Monoclinic Y4HfZrZn6 from first principles

Y4HfZrZn6 was modelled from Y2ZrZn3 (P-3m1) by replacing 50% of the Zr by Hf in an ordered pattern.

The DFT code relaxed the cell in r2SCAN, with the DFT code's soft PAW datasets, plane waves to 500 eV, Gaussian smearing of 0.1 eV. A copy was also relaxed with the hybrid HSE06, PBEsol and the machine-learned potential MACE-MPA-0.

Computing times, on virtual CPUs of a shared AMD EPYC server
Method | k-points | One run
r2SCAN | 7×7×7 | 3.7 min on 2 CPUs
PBEsol | 7×7×7 | 2.2 min on 1 CPU
r2SCAN+SOC | 7×7×7 | 2.5 min on 12 CPUs
HSE06 | 7×7×7 | 2.3 min on 16 CPUs
MACE-MPA-0 | n/a | under 1 s on 1 CPU
One run is the wall time to compute the 12-atom cell from scratch, at fixed geometry with those k-points, plus any analysis of its bands, orbitals and charges, which differs between methods.

HSE06 tends to make a metal's bands too wide and its moments too large, so a GGA is often nearer to measurement. The density of states is a broadened average over interpolated bands, and can be 20% or more from the value at the Fermi level itself.

The crystal is monoclinic (C2/m). Its primitive cell in extended XYZ format, in Å:
12
Lattice="2.4502 -4.2439 0 -4.9042 -0.0022 -6.029 4.9054 0.0029 -6.0299" pbc="T T T"
Zn 2.451 -4.243 -9.085
Zn 0 0 -2.974
Zn 2.478 -1.399 -7.002
Zn -2.478 -1.431 -6.992
Zn -0.027 -2.845 -5.057
Zn 4.929 -2.813 -5.067
Y -2.454 -1.417 -4.065
Y 2.453 -1.413 -4.075
Y 4.905 -2.826 -7.994
Y -0.002 -2.83 -7.984
Hf 0 0 0
Zr 0.001 0 -6.029

Property | r2SCAN | HSE06 | PBEsol | MACE-MPA-0
Formation energy (eV/atom) | −0.295 | −0.282 | −0.267 | −0.276
Volume per atom (Å³) | 20.92 | 21.29 | 20.23 | 21.06
Bulk modulus (GPa) | n/a | n/a | 80 | 66
Density of states within 0.4 eV of E_F (states/eV per atom) | 0.81 | 0.66 | 0.91 | n/a
Shear modulus (GPa) | n/a | n/a | 36 | 26
Debye temperature from elasticity (K) | n/a | n/a | 278 | 240

It has no band gap in r2SCAN. It has none in HSE06 either.

At 0 K, r2SCAN finds no imaginary vibration at the zone centre.